Relaxed structures: InAuSb2

In InAuSb2, every Au atom was replaced by Al, Ni or Bi. Each began in the structure of InAuSb2, and the atoms and the lattice relaxed within its symmetry.

InAuSb2 (P-4m2), unstable to distortion according to a learned potential, relaxed in PBEsol (VASP):
{"group": "P-4m2", "cell": {"a": 4.539, "c": 6.114}, "sites": [["Au", "1a", 0, 0, 0], ["In", "1c", 0.5, 0.5, 0.5], ["Sb", "2g", 0, 0.5, 0.2227]]}

InAuSb2 (P-4m2), unstable to distortion according to a learned potential, relaxed in PBE (CP2K):
{"group": "P-4m2", "cell": {"a": 4.663, "c": 6.173}, "sites": [["Au", "1a", 0, 0, 0], ["In", "1c", 0.5, 0.5, 0.5], ["Sb", "2g", 0, 0.5, 0.2211]]}

InNiSb2 (P-4m2), relaxed in PBE (CP2K):
{"group": "P-4m2", "cell": {"a": 4.609, "c": 5.52}, "sites": [["In", "1c", 0.5, 0.5, 0.5], ["Ni", "1a", 0, 0, 0], ["Sb", "2g", 0, 0.5, 0.1662]]}

InBiSb2 (P-4m2), unstable to distortion according to a learned potential, relaxed in PBE (CP2K):
{"group": "P-4m2", "cell": {"a": 4.869, "c": 7.003}, "sites": [["Bi", "1a", 0, 0, 0], ["In", "1c", 0.5, 0.5, 0.5], ["Sb", "2g", 0, 0.5, 0.2728]]}

InBiSb2 (P-4m2), held on the lattice of InAuSb2, relaxed in PBEsol (VASP):
{"group": "P-4m2", "cell": {"a": 4.539, "c": 6.112}, "sites": [["Bi", "1a", 0, 0, 0], ["In", "1c", 0.5, 0.5, 0.5], ["Sb", "2g", 0, 0.5, 0.276]]}

InBiSb2 (P-4m2), held on the lattice of InAuSb2, relaxed in PBE (CP2K):
{"group": "P-4m2", "cell": {"a": 4.664, "c": 6.171}, "sites": [["Bi", "1a", 0, 0, 0], ["In", "1c", 0.5, 0.5, 0.5], ["Sb", "2g", 0, 0.5, 0.2747]]}
